Relaxed structures: Cs2Tl3I2Br3

In Cs2Tl3I2Br3, every Tl atom was replaced by Ag or In. Each began in the structure of Cs2Tl3I2Br3, and the atoms and the lattice relaxed within its symmetry.

Cs2Tl3I2Br3 (C2/m), relaxed in LDA (SIESTA):
{"group": "C2/m", "cell": {"a": 17.473, "b": 4.61, "c": 12.149, "beta": 126.59}, "sites": [["Br", "2d", 0, 0.5, 0.5], ["Br", "4i", 0.101, 0.5, 0.9348], ["Cs", "4i", 0.1558, 0, 0.7693], ["I", "4i", 0.2135, 0, 0.3082], ["Tl", "2a", 0, 0, 0], ["Tl", "4i", 0.104, 0.5, 0.3598]]}

Cs2Ag3I2Br3 (C2/m), unstable to distortion according to a learned potential, relaxed in PBEsol (VASP) (doubtful: it relaxed to a cell whose proportions differ from the given one's by over 8%):
{"group": "C2/m", "cell": {"a": 16.135, "b": 4.749, "c": 9.782, "beta": 115.07}, "sites": [["Ag", "2a", 0, 0, 0], ["Ag", "4i", 0.0468, 0.5, 0.2551], ["Br", "2d", 0, 0.5, 0.5], ["Br", "4i", 0.1197, 0.5, 0.9589], ["Cs", "4i", 0.1641, 0, 0.7224], ["I", "4i", 0.144, 0, 0.2996]]}

Cs2Ag3I2Br3 (C2/m), unstable to distortion according to a learned potential, relaxed in r2SCAN (VASP):
{"group": "C2/m", "cell": {"a": 16.133, "b": 4.867, "c": 10.187, "beta": 115.71}, "sites": [["Ag", "2a", 0, 0, 0], ["Ag", "4i", 0.0534, 0.5, 0.2732], ["Br", "2d", 0, 0.5, 0.5], ["Br", "4i", 0.1129, 0.5, 0.9547], ["Cs", "4i", 0.1651, 0, 0.7291], ["I", "4i", 0.1471, 0, 0.3021]]}

Cs2Ag3I2Br3 (C2/m), unstable to distortion according to a learned potential, relaxed in LDA (SIESTA):
{"group": "C2/m", "cell": {"a": 15.408, "b": 4.629, "c": 9.448, "beta": 113.16}, "sites": [["Ag", "2a", 0, 0, 0], ["Ag", "4i", 0.0509, 0.5, 0.2448], ["Br", "2d", 0, 0.5, 0.5], ["Br", "4i", 0.1194, 0.5, 0.9697], ["Cs", "4i", 0.1589, 0, 0.7226], ["I", "4i", 0.1581, 0, 0.3212]]}

Cs2In3I2Br3 (C2/m), relaxed in PBEsol (VASP):
{"group": "C2/m", "cell": {"a": 17.725, "b": 4.73, "c": 12.382, "beta": 126.52}, "sites": [["Br", "2d", 0, 0.5, 0.5], ["Br", "4i", 0.097, 0.5, 0.9306], ["Cs", "4i", 0.158, 0, 0.7692], ["I", "4i", 0.2102, 0, 0.3114], ["In", "2a", 0, 0, 0], ["In", "4i", 0.1042, 0.5, 0.3649]]}

Cs2In3I2Br3 (C2/m), relaxed in r2SCAN (VASP):
{"group": "C2/m", "cell": {"a": 18.119, "b": 4.783, "c": 12.682, "beta": 126.67}, "sites": [["Br", "2d", 0, 0.5, 0.5], ["Br", "4i", 0.098, 0.5, 0.9308], ["Cs", "4i", 0.1582, 0, 0.7696], ["I", "4i", 0.21, 0, 0.3124], ["In", "2a", 0, 0, 0], ["In", "4i", 0.104, 0.5, 0.3659]]}

Cs2In3I2Br3 (C2/m), relaxed in LDA (SIESTA):
{"group": "C2/m", "cell": {"a": 17.551, "b": 4.547, "c": 12.093, "beta": 126.81}, "sites": [["Br", "2d", 0, 0.5, 0.5], ["Br", "4i", 0.1021, 0.5, 0.9384], ["Cs", "4i", 0.1557, 0, 0.7702], ["I", "4i", 0.2141, 0, 0.3114], ["In", "2a", 0, 0, 0], ["In", "4i", 0.1031, 0.5, 0.3614]]}
